Relaxed structures: K2Hg3Ge2S8

A uniaxial stress strained K2Hg3Ge2S8 along [100]. Positive strain is tensile. The atoms and the rest of the lattice relaxed, so that the only stress is the imposed one.

K2Hg3Ge2S8 (C2), relaxed in PBEsol (VASP):
{"group": "C2", "cell": {"a": 9.621, "b": 8.347, "c": 9.665, "beta": 94.25}, "sites": [["Ge", "4c", 0.2339, 0.3375, 0.2702], ["Hg", "2a", 0, 0.4827, 0], ["Hg", "2b", 0, 0.1571, 0.5], ["Hg", "2b", 0, 0.6361, 0.5], ["K", "4c", 0.2199, 0.8462, 0.2324], ["S", "4c", 0.037, 0.1954, 0.255], ["S", "4c", 0.0773, 0.6832, 0.7426], ["S", "4c", 0.2384, 0.4855, 0.0757], ["S", "4c", 0.2496, 0.9823, 0.5412]]}

K2Hg3Ge2S8 (C2), -3% uniaxial strain along [100], relaxed in PBEsol (VASP):
{"group": "C2", "cell": {"a": 9.328, "b": 8.555, "c": 9.704, "beta": 94.55}, "sites": [["Ge", "4c", 0.234, 0.3365, 0.274], ["Hg", "2a", 0, 0.4868, 0], ["Hg", "2b", 0, 0.1499, 0.5], ["Hg", "2b", 0, 0.6235, 0.5], ["K", "4c", 0.2132, 0.8596, 0.2213], ["S", "4c", 0.03, 0.2011, 0.2546], ["S", "4c", 0.0756, 0.6817, 0.7426], ["S", "4c", 0.2432, 0.4901, 0.086], ["S", "4c", 0.2467, 0.9689, 0.5326]]}

K2Hg3Ge2S8 (C2), -1.5% uniaxial strain along [100], relaxed in PBEsol (VASP):
{"group": "C2", "cell": {"a": 9.472, "b": 8.45, "c": 9.686, "beta": 94.39}, "sites": [["Ge", "4c", 0.234, 0.3371, 0.272], ["Hg", "2a", 0, 0.4848, 0], ["Hg", "2b", 0, 0.154, 0.5], ["Hg", "2b", 0, 0.6302, 0.5], ["K", "4c", 0.2169, 0.8525, 0.227], ["S", "4c", 0.0336, 0.1982, 0.2547], ["S", "4c", 0.0764, 0.6823, 0.7426], ["S", "4c", 0.2409, 0.4879, 0.0807], ["S", "4c", 0.2481, 0.9756, 0.5369]]}

K2Hg3Ge2S8 (C2), +1.5% uniaxial strain along [100], relaxed in PBEsol (VASP):
{"group": "C2", "cell": {"a": 9.761, "b": 8.267, "c": 9.649, "beta": 94.35}, "sites": [["Ge", "4c", 0.2336, 0.3376, 0.2697], ["Hg", "2a", 0, 0.4802, 0], ["Hg", "2b", 0, 0.1587, 0.5], ["Hg", "2b", 0, 0.6406, 0.5], ["K", "4c", 0.2209, 0.8423, 0.2354], ["S", "4c", 0.0392, 0.1938, 0.2554], ["S", "4c", 0.0789, 0.6835, 0.7423], ["S", "4c", 0.2359, 0.4837, 0.0728], ["S", "4c", 0.2497, 0.4873, 0.4563]]}

K2Hg3Ge2S8 (C2), +3% uniaxial strain along [100], relaxed in PBEsol (VASP):
{"group": "C2", "cell": {"a": 9.905, "b": 8.195, "c": 9.63, "beta": 94.47}, "sites": [["Ge", "4c", 0.2332, 0.3376, 0.2694], ["Hg", "2a", 0, 0.4777, 0], ["Hg", "2b", 0, 0.1596, 0.5], ["Hg", "2b", 0, 0.6445, 0.5], ["K", "4c", 0.2215, 0.8395, 0.2376], ["S", "4c", 0.0413, 0.1923, 0.2558], ["S", "4c", 0.0804, 0.6839, 0.7421], ["S", "4c", 0.2332, 0.482, 0.0704], ["S", "4c", 0.2491, 0.4918, 0.4542]]}

K2Hg3Ge2S8 (C2), +3% uniaxial strain along [100], other dimensions held, relaxed in PBEsol (VASP):
{"group": "C2", "cell": {"a": 9.905, "b": 8.351, "c": 9.667, "beta": 94.4}, "sites": [["Ge", "4c", 0.2326, 0.3378, 0.2714], ["Hg", "2a", 0, 0.4765, 0], ["Hg", "2b", 0, 0.1601, 0.5], ["Hg", "2b", 0, 0.6437, 0.5], ["K", "4c", 0.2207, 0.8404, 0.237], ["S", "4c", 0.0413, 0.1935, 0.2574], ["S", "4c", 0.0815, 0.6858, 0.7409], ["S", "4c", 0.2323, 0.4799, 0.0728], ["S", "4c", 0.2482, 0.4905, 0.4548]]}
